Crystal record: GdCr4Al8 (I4/mmm)

The starting structure is Materials Project mp-21195.

Method
VASP relaxed the atoms and the lattice in PBE+U, with PBE PAW potentials (Al, Cr_pv, Gd), a 520 eV cutoff, Gaussian smearing of 0.1 eV, U = 6 eV on Gd f and 5×3×3 k-points along the computed cell's own vectors. The spins are collinear and spin–orbit coupling is left out, so no moment has an orbital part. An atom's moment is the part within a sphere round it, so the atoms' moments needn't add up to the cell's. In a test, such moments on V to Ni lay typically 0.2 to 0.4 μB from measured ordered moments. In a test, a search of spin orders like the one below ended with antiparallel spins for three in four known antiferromagnets, and with parallel ones for seven in eight ferromagnets.

Computing times, on virtual CPUs of a shared server
Method | k-points | Work | Runs | Total CPU time
PBE+U (VASP) | 5×3×3 | 1 cell of 26 atoms, relaxed | 8 | 6.4 h
A total includes any relaxation, mostly from another method's geometry, and further runs for band edges, spin states, other properties or references, whose cells and meshes can differ.

The PBE+U formation energy is against the pure elements, each relaxed by the same method, and has no fitted corrections. In a test on known compounds, such values lay typically 0.05 eV per atom from measured enthalpies, and over 0.18 in one case of ten. It doesn't show whether the crystal is stable against other compounds.

Structure
The crystal is tetragonal (I4/mmm). Its 26-atom cell in POSCAR format:
GdCr4Al8
1.0
0 0 -5.0581
8.9582 0 0
0 -8.9582 0
Al Cr Gd
16 8 2
Direct
0.5 0 0.7769
0.5 0.2231 0
0 0.2769 0.5
0 0.5 0.7231
0 0 0.3389
0 0 0.661
0 0.3389 0
0 0.661 0
0 0.5 0.2769
0 0.7231 0.5
0.5 0.7769 0
0.5 0 0.2231
0.5 0.5 0.839
0.5 0.5 0.161
0.5 0.839 0.5
0.5 0.161 0.5
0.25 0.25 0.75
0.75 0.75 0.75
0.75 0.25 0.25
0.75 0.25 0.75
0.75 0.75 0.25
0.25 0.25 0.25
0.25 0.75 0.75
0.25 0.75 0.25
0 0 0
0.5 0.5 0.5

Spin moments in μB, in the same order of atoms:
PBE+U: 0.00 0.00 0.00 0.00 0.00 0.00 0.00 0.00 0.00 0.00 0.00 0.00 0.00 0.00 0.00 0.00 0.97 0.97 0.97 −0.97 −0.97 −0.97 −0.97 0.97 6.92 −6.92

Results
Property | Method and value
Net spin moment of the 26-atom cell | PBE+U gives 0.00 μB
Formation energy | PBE+U gives −0.201 eV/atom
Volume | PBE+U gives 15.61 Å³ per atom

In PBE+U the state given has antiparallel spins that cancel, and no gap or one of under 0.1 eV. Its spins started with sizes of 3 μB on Cr and 7 μB on Gd. The cell was doubled to hold this order. The crystal was first relaxed from a start with the spin of Gd opposed to those of the 3d metals, and two other patterns of signs were then tried at that geometry. The lower lay 6 meV per atom of Cr or Gd below the first state, so it was relaxed in its turn and is the one given. The first had antiparallel spins that don't cancel, with a net moment of 9.24 μB for this cell. So small a difference leaves the true order open. The relaxation kept the symmetry of the atoms and their starting spins. Any distortions of under 0.02 Å were then averaged out.